Tetragonal CsZnBi from first principles

CsZnBi was modelled from KMgBi (P4/nmm) by replacing Mg by Zn, then replacing K by Cs.

How was it computed?
Structure relaxed by r2SCAN in the program VASP. Relaxed separately: PBEsol (VASP), the machine-learned potential PET-MAD-S 1.6 and PBEsol+D3(BJ) (GPAW).

Computing times, on virtual CPUs of a shared Intel Xeon server
Method | k-points | One run
r2SCAN (VASP) | 9×9×5 | not given
r2SCAN (GPAW) | 9×9×5 | 3.2 min on 8 CPUs
PBEsol (VASP) | 9×9×5 | not given
PBEsol+D3(BJ) (GPAW) | 9×9×5 | 2.9 min on 2 CPUs
r2SCAN+rVV10 (VASP) | 9×9×5 | not given
HSE06 (VASP) | 5×5×3 | not given
PET-MAD-S 1.6 | n/a | under 1 s on 1 CPU
One run is the wall time to compute the 6-atom cell from scratch, at fixed geometry with those k-points, plus any analysis of its bands, orbitals and charges, which differs between methods.

The density of states is a broadened average over interpolated bands, and can be 20% or more from the value at the Fermi level itself.

What does the calculation predict?
Property | Method and value
Formation energy (eV/atom) | r2SCAN gives −0.341, PBEsol gives −0.262, PET-MAD-S 1.6 gives −0.364
Volume per atom (Å³) | r2SCAN gives 36.02, PBEsol gives 34.55, PET-MAD-S 1.6 gives 35.85, PBEsol+D3(BJ) gives 31.59
Bulk modulus (GPa) | PBEsol gives 16, PET-MAD-S 1.6 gives 15
Density of states at E_F (states/eV per atom) | r2SCAN gives 0.13, PBEsol gives 0.16, PBEsol+D3(BJ) gives 0.11
Shear modulus (GPa) | PBEsol gives 10, PET-MAD-S 1.6 gives 10
Debye temperature from elasticity (K) | PBEsol gives 122, PET-MAD-S 1.6 gives 124
Highest phonon at Γ (cm⁻¹) | PBEsol gives 149, PET-MAD-S 1.6 gives 150

It has no band gap in r2SCAN.

What is known of its stability?
At 0 K, PBEsol finds no imaginary vibration at the zone centre.

Where are the atoms?
The crystal is tetragonal (P4/nmm). Its primitive cell in extended XYZ format, in Å:
6
Lattice="4.9187 0 0 0 4.9187 0 0 0 8.9323" pbc="T T T"
Zn 0 0 0
Zn 2.459 2.459 0
Cs 0 2.459 3
Cs 2.459 0 5.932
Bi 0 2.459 7.414
Bi 2.459 0 1.518